Relaxed structures: Hf3Ta2Co2

Hydrostatic pressure was applied to Hf3Ta2Co2. The atoms and the lattice relaxed at each pressure.

Hf3Ta2Co2 (C2/m), relaxed in r2SCAN (VASP):
{"group": "C2/m", "cell": {"a": 10.828, "b": 3.091, "c": 8.016, "beta": 115.01}, "sites": [["Co", "4i", 0.1721, 0.5, 0.2345], ["Hf", "2a", 0, 0, 0], ["Hf", "4i", 0.11, 0, 0.4405], ["Ta", "4i", 0.1639, 0.5, 0.8306]]}

Hf3Ta2Co2 (C2/m), at 4 GPa, relaxed in r2SCAN (VASP):
{"group": "C2/m", "cell": {"a": 10.751, "b": 3.062, "c": 7.962, "beta": 115.08}, "sites": [["Co", "4i", 0.1722, 0.5, 0.235], ["Hf", "2a", 0, 0, 0], ["Hf", "4i", 0.1098, 0, 0.4417], ["Ta", "4i", 0.1627, 0.5, 0.8304]]}

Hf3Ta2Co2 (C2/m), at 4 GPa, relaxed in PBEsol (VASP):
{"group": "C2/m", "cell": {"a": 10.664, "b": 3.043, "c": 7.9, "beta": 115.08}, "sites": [["Co", "4i", 0.1725, 0.5, 0.2345], ["Hf", "2a", 0, 0, 0], ["Hf", "4i", 0.1103, 0, 0.4436], ["Ta", "4i", 0.1615, 0.5, 0.8312]]}

Hf3Ta2Co2 (C2/m), at 8 GPa, relaxed in r2SCAN (VASP):
{"group": "C2/m", "cell": {"a": 10.681, "b": 3.037, "c": 7.913, "beta": 115.15}, "sites": [["Co", "4i", 0.1723, 0.5, 0.2354], ["Hf", "2a", 0, 0, 0], ["Hf", "4i", 0.1097, 0, 0.4427], ["Ta", "4i", 0.1616, 0.5, 0.8304]]}

Hf3Ta2Co2 (C2/m), at 8 GPa, relaxed in PBEsol (VASP):
{"group": "C2/m", "cell": {"a": 10.591, "b": 3.017, "c": 7.854, "beta": 115.14}, "sites": [["Co", "4i", 0.1727, 0.5, 0.235], ["Hf", "2a", 0, 0, 0], ["Hf", "4i", 0.11, 0, 0.4444], ["Ta", "4i", 0.1604, 0.5, 0.8311]]}
